Relaxed structures: Ga5P2As3

A uniaxial stress strained Ga5P2As3 along [100]. Positive strain is tensile. Indices refer to the conventional cell of the ordered crystal (Cm). On the cubic axes of the simpler crystal in which P and As aren't told apart, [100] is of the type <332>. The atoms and the rest of the lattice relaxed, so that the only stress is the imposed one.

Ga5P2As3 (Cm), +1.5% uniaxial strain along [100], relaxed in PBEsol (VASP):
{"group": "Cm", "cell": {"a": 13.251, "b": 3.933, "c": 9.663, "beta": 120.09}, "sites": [["As", "2a", 0.196, 0, 0.0434], ["As", "2a", 0.3021, 0.5, 0.4555], ["As", "2a", 0.4988, 0.5, 0.2495], ["Ga", "2a", 0.1007, 0.5, 0.4068], ["Ga", "2a", 0.2017, 0, 0.7931], ["Ga", "2a", 0.2983, 0.5, 0.1999], ["Ga", "2a", 0.4079, 0, 0.6093], ["Ga", "2a", 0.4945, 0.5, 0.9927], ["P", "2a", 0.1017, 0.5, 0.652], ["P", "2a", 0.3984, 0, 0.8479]]}

Ga5P2As3 (Cm), +3% uniaxial strain along [100], relaxed in PBEsol (VASP):
{"group": "Cm", "cell": {"a": 13.446, "b": 3.928, "c": 9.684, "beta": 120.69}, "sites": [["As", "2a", 0.1955, 0, 0.0431], ["As", "2a", 0.3015, 0.5, 0.4551], ["As", "2a", 0.4981, 0.5, 0.2491], ["Ga", "2a", 0.1012, 0.5, 0.4071], ["Ga", "2a", 0.2022, 0, 0.7935], ["Ga", "2a", 0.2989, 0.5, 0.2002], ["Ga", "2a", 0.4083, 0, 0.6095], ["Ga", "2a", 0.495, 0.5, 0.993], ["P", "2a", 0.1013, 0.5, 0.6518], ["P", "2a", 0.398, 0, 0.8475]]}

Ga5P2As3 (Cm), +4.5% uniaxial strain along [100], relaxed in PBEsol (VASP):
{"group": "Cm", "cell": {"a": 13.642, "b": 3.923, "c": 9.708, "beta": 121.29}, "sites": [["As", "2a", 0.1949, 0, 0.0428], ["As", "2a", 0.301, 0.5, 0.4548], ["As", "2a", 0.4976, 0.5, 0.2488], ["Ga", "2a", 0.1017, 0.5, 0.4074], ["Ga", "2a", 0.2027, 0, 0.794], ["Ga", "2a", 0.2993, 0.5, 0.2005], ["Ga", "2a", 0.4088, 0, 0.6097], ["Ga", "2a", 0.4954, 0.5, 0.9934], ["P", "2a", 0.101, 0.5, 0.6515], ["P", "2a", 0.3976, 0, 0.8471]]}

Ga5P2As3 (Cm), +4.5% uniaxial strain along [100], other dimensions held, relaxed in PBEsol (VASP):
{"group": "Cm", "cell": {"a": 13.642, "b": 3.939, "c": 9.754, "beta": 120.59}, "sites": [["As", "2a", 0.1953, 0, 0.0432], ["As", "2a", 0.3013, 0.5, 0.455], ["As", "2a", 0.4979, 0.5, 0.2491], ["Ga", "2a", 0.1014, 0.5, 0.4072], ["Ga", "2a", 0.2024, 0, 0.7938], ["Ga", "2a", 0.2991, 0.5, 0.2003], ["Ga", "2a", 0.4084, 0, 0.6094], ["Ga", "2a", 0.4952, 0.5, 0.9932], ["P", "2a", 0.1012, 0.5, 0.6516], ["P", "2a", 0.3978, 0, 0.8473]]}
